Relaxed structures: Mg2SSe

One point defect at a time was put into Mg2SSe: Se-on-S antisite; Mg vacancy; Mg interstitial. The perfect cell has 28 atoms. Its lattice was held, and the atoms relaxed.

A neutral Se-on-S antisite in Mg2SSe (R-3m), 28-atom cell, relaxed in PBE (VASP):
{"group": "R-3", "cell": {"a": 10.035, "c": 18.592}, "sites": [["Mg", "6c", 0, 0, 0.2533], ["Mg", "18f", 0.0467, 0.2371, 0.413], ["Mg", "18f", 0.0497, 0.245, 0.9187], ["S", "18f", 0.0462, 0.2366, 0.6669], ["Se", "3a", 0, 0, 0], ["Se", "3b", 0, 0, 0.5], ["Se", "18f", 0.0492, 0.2386, 0.1666]]}

A neutral Mg vacancy in Mg2SSe (R-3m), 28-atom cell, spin-polarized, relaxed in PBE (VASP):
{"group": "R3", "cell": {"a": 10.035, "c": 18.592}, "sites": [["Mg", "3a", 0, 0, 0.1726], ["Mg", "9b", 0.0443, 0.2324, 0.8352], ["Mg", "9b", 0.0539, 0.2434, 0.352], ["Mg", "9b", 0.1386, 0.7177, 0.6845], ["Mg", "9b", 0.1439, 0.714, 0.1743], ["S", "3a", 0, 0, 0.4281], ["S", "9b", 0.0456, 0.2358, 0.0946], ["S", "9b", 0.1324, 0.7155, 0.4318], ["Se", "3a", 0, 0, 0.9292], ["Se", "9b", 0.0453, 0.2397, 0.5946], ["Se", "9b", 0.1474, 0.7196, 0.9291]]}

A neutral Mg interstitial in Mg2SSe (R-3m), 28-atom cell, relaxed in PBE (VASP):
29
Lattice="3.7928 -4.3796 -6.1974 -5.6892 -1.0949 -6.1974 1.8964 5.4745 -6.1974" pbc="T T T"
Mg 0.022 -0.022 -13.972
S 0.128 -2.199 -12.471
S 1.856 1.115 -12.479
S -1.82 1.018 -12.403
Mg 3.84 1.844 -11.065
Mg -0.088 -4.36 -11.014
Mg -1.528 -1.059 -10.998
Mg 1.914 -1.005 -10.961
Mg -3.768 2.135 -10.979
Mg 0.037 2.225 -10.945
Se -1.996 -3.262 -9.427
Se -1.905 3.356 -9.427
Se 1.725 -3.205 -9.281
Se 3.856 -0.079 -9.347
Se 0.084 0.033 -9.296
Se -3.583 0.108 -9.268
Se 1.883 3.057 -9.182
Mg 3.907 -2.328 -7.838
Mg -1.779 1.24 -7.817
Mg -0.018 4.432 -7.84
Mg -3.819 -2.323 -7.551
Mg -0.047 -2.109 -7.645
Mg 1.979 0.96 -7.603
S 2.155 -1.285 -6.438
S -2.005 -1.17 -6.31
S 0.004 2.353 -6.328
S 1.92 5.401 -6.295
Mg -0.645 0.394 -4.993
Mg 1.483 -0.886 -4.215
